Relaxed structures: Rb2Hg7

The amount of Ba in Rb2Hg7 was varied, by putting it in place of one Rb atom in cells of 27 and 18 atoms. In each cell the atoms and the lattice relaxed.

Rb2Hg7 (P-3m1), relaxed in PBEsol (Quantum ESPRESSO):
{"group": "P-3m1", "cell": {"a": 6.853, "c": 6.458}, "sites": [["Hg", "1a", 0, 0, 0], ["Hg", "6i", 0.1802, 0.3604, 0.3366], ["Rb", "2d", "1/3", "2/3", 0.8484]]}

Rb2Hg7 (P-3m1), relaxed in SCAN (GPAW):
{"group": "P-3m1", "cell": {"a": 7.027, "c": 6.483}, "sites": [["Hg", "1a", 0, 0, 0], ["Hg", "6i", 0.1806, 0.3612, 0.3361], ["Rb", "2d", "1/3", "2/3", 0.8454]]}

Ba substituting for Rb in Rb2Hg7 (P-3m1), 16.7% Ba, relaxed in PBEsol (Quantum ESPRESSO):
{"group": "R3", "cell": {"a": 11.819, "c": 19.236}, "sites": [["Ba", "3a", 0, 0, 0.0559], ["Hg", "9b", 0.0016, 0.849, 0.8924], ["Hg", "9b", 0.0018, 0.4835, 0.7772], ["Hg", "9b", 0.0023, 0.6643, 0.9996], ["Hg", "9b", 0.004, 0.4929, 0.445], ["Hg", "9b", 0.1544, 0.1535, 0.5518], ["Hg", "9b", 0.1552, 0.1545, 0.2199], ["Hg", "9b", 0.1565, 0.3395, 0.4472], ["Rb", "3a", 0, 0, 0.3831], ["Rb", "3a", 0, 0, 0.7146], ["Rb", "9b", 0.0046, 0.3345, 0.2824]]}

Ba substituting for Rb in Rb2Hg7 (P-3m1), 25% Ba, relaxed in PBEsol (Quantum ESPRESSO):
18
Lattice="6.8404 0 0 -3.4202 5.924 0 0 0 12.7886" pbc="T T T"
Hg 0 0 0.042
Rb 3.42 1.975 0.957
Hg 0 2.108 2.21
Hg -1.595 4.87 2.21
Hg 1.595 4.87 2.21
Hg 1.875 1.083 4.304
Hg 4.965 1.083 4.304
Hg 3.42 3.759 4.304
Ba 0 3.949 5.342
Hg 0 0 6.37
Rb 3.42 1.975 7.432
Hg 0 2.152 8.466
Hg -1.557 4.848 8.466
Hg 1.557 4.848 8.466
Hg 1.818 1.05 10.6
Hg 5.022 1.05 10.6
Hg 3.42 3.824 10.6
Rb 0 3.949 11.822

Ba substituting for Rb in Rb2Hg7 (P-3m1), 25% Ba, relaxed in SCAN (GPAW):
18
Lattice="7.0361 0 0 -3.518 6.0934 0 0 0 12.7147" pbc="T T T"
Hg 0 0 0.053
Rb 3.518 2.031 0.981
Hg 0 2.163 2.187
Hg -1.645 5.012 2.187
Hg 1.645 5.012 2.187
Hg 1.937 1.118 4.282
Hg 5.099 1.118 4.282
Hg 3.518 3.857 4.282
Ba 0 4.062 5.279
Hg 0 0 6.323
Rb 3.518 2.031 7.417
Hg 0 2.215 8.412
Hg -1.6 4.986 8.412
Hg 1.6 4.986 8.412
Hg 1.868 1.078 10.55
Hg 5.168 1.078 10.55
Hg 3.518 3.937 10.55
Rb 0 4.062 11.728
